Crystal record: Cr2TaNbN4 (R3m)

The starting structure is that of NbN (Fm-3m), with 1/2 of the Nb replaced by Cr and 1/4 of the Nb replaced by Ta in one ordered arrangement.

We optimised the atoms and lattice with plane-wave PBEsol in VASP, keeping the symmetry. We then ran r2SCAN (VASP) on the result.

Computing times, on virtual CPUs of a shared server
Method | k-points | Work | Runs | Total CPU time
PBEsol (VASP) | 10×6×3 or 13×13×13 | 3 cells of 8 to 16 atoms, relaxed | 32 | 14 h
r2SCAN (VASP) | 10×6×3 or 13×13×13 | 3 cells of 8 to 16 atoms, fixed geometry | 8 | 3.8 h
This crystal was computed as one of a series. A total includes any relaxation, mostly from another method's geometry, and further runs for band edges, spin states, other properties or references, whose cells and meshes can differ.

A machine-learned potential finds that this structure, once disturbed, distorts and gains at least 18 meV per atom. The density of states is a broadened average over interpolated bands, and can be 20% or more from the value at the Fermi level itself. The spins were started parallel.

Property | PBEsol | r2SCAN
Formation energy (eV/atom) | −0.833 | n/a
Spin moment per atom (μB) | 0.56 | 0.59
Volume per atom (Å³) | 9.53 | n/a
Density of states at E_F (states/eV per atom) | 0.40 | 0.28

It has no band gap in PBEsol.

In PBEsol an antiparallel order lies 8 meV per Cr atom lower.

Trigonal, R3m (No. 160, hexagonal axes), with a = 3.029 Å, c = 28.794 Å
N 3a (0, 0, 0.9995), 3a (0, 0, 0.2557), 3a (0, 0, 0.5010), 3a (0, 0, 0.7428)
Cr 3a (0, 0, 0.6265), 3a (0, 0, 0.3746)
Nb 3a (0, 0, 0.1213)
Ta 3a (0, 0, 0.8787)